Relaxed structures: SrAl4

In SrAl4, one Sr atom in 5 was replaced by Y or Ba. All runs used one cell of 25 atoms, in which the atoms and the lattice relaxed.

Y substituting for Sr in SrAl4 (I4/mmm), 1 in 5, relaxed in r2SCAN (VASP):
{"group": "I4/m", "cell": {"a": 9.871, "c": 11.127}, "sites": [["Al", "4d", 0, 0.5, 0.25], ["Al", "4e", 0, 0, 0.3842], ["Al", "16i", 0.0981, 0.2971, 0.116], ["Al", "16i", 0.1, 0.8022, 0.2503], ["Sr", "8h", 0.1001, 0.2997, 0.5], ["Y", "2a", 0, 0, 0]]}

Ba substituting for Sr in SrAl4 (I4/mmm), 1 in 5, relaxed in r2SCAN (VASP):
{"group": "I4/m", "cell": {"a": 9.985, "c": 11.256}, "sites": [["Al", "4d", 0, 0.5, 0.25], ["Al", "4e", 0, 0, 0.3826], ["Al", "16i", 0.0999, 0.799, 0.2496], ["Al", "16i", 0.101, 0.3017, 0.1169], ["Ba", "2a", 0, 0, 0], ["Sr", "8h", 0.1001, 0.2996, 0.5]]}
